Crystal record: W3PdGe2Si3 (Fmm2)

This crystal was built from WGeSi (I4mm; itself made from WSi2 by substitution) by replacing 33.3% of the Ge by Pd in an ordered pattern.

Structure relaxed by PBE in the program VASP. Relaxed separately: the machine-learned potential PET-MAD-S 1.6.

Computing times, on virtual CPUs of a shared server
Method | k-points | One run
PBE (VASP) | 8×8×8 | 3.4 min on 6 CPUs
TPSS (VASP) | 8×8×8 | 5.5 min on 6 CPUs
PET-MAD-S 1.6 | n/a | under 1 s on 1 CPU
One run is the wall time to compute the 9-atom cell from scratch, at fixed geometry with those k-points, plus any analysis of its bands, orbitals and charges, which differs between methods.

The density of states is a broadened average over interpolated bands, and can be 20% or more from the value at the Fermi level itself.

Orthorhombic, Fmm2 (No. 42), with a = 4.614 Å, b = 13.932 Å, c = 8.262 Å
Si 8c (0, 0.1621, 0.166), 4a (0, 0, 0.678)
Pd 4a (0, 0, 0.012)
Ge 8c (0, 0.1653, 0.497)
W 8c (0, 0.3298, 0.325), 4a (0, 0, 0.336)

Formation energy (eV/atom): PBE gives 0.028, PET-MAD-S 1.6 gives 0.063
Volume per atom (Å³): PBE gives 14.75, PET-MAD-S 1.6 gives 14.28
Bulk modulus (GPa): PET-MAD-S 1.6 gives 200
Density of states within 0.4 eV of E_F (states/eV per atom): PBE gives 0.54

It has no band gap in PBE.

At 0 K, PET-MAD-S 1.6 finds no imaginary vibration in a supercell of 72 atoms. In PBE it is unstable against its elements.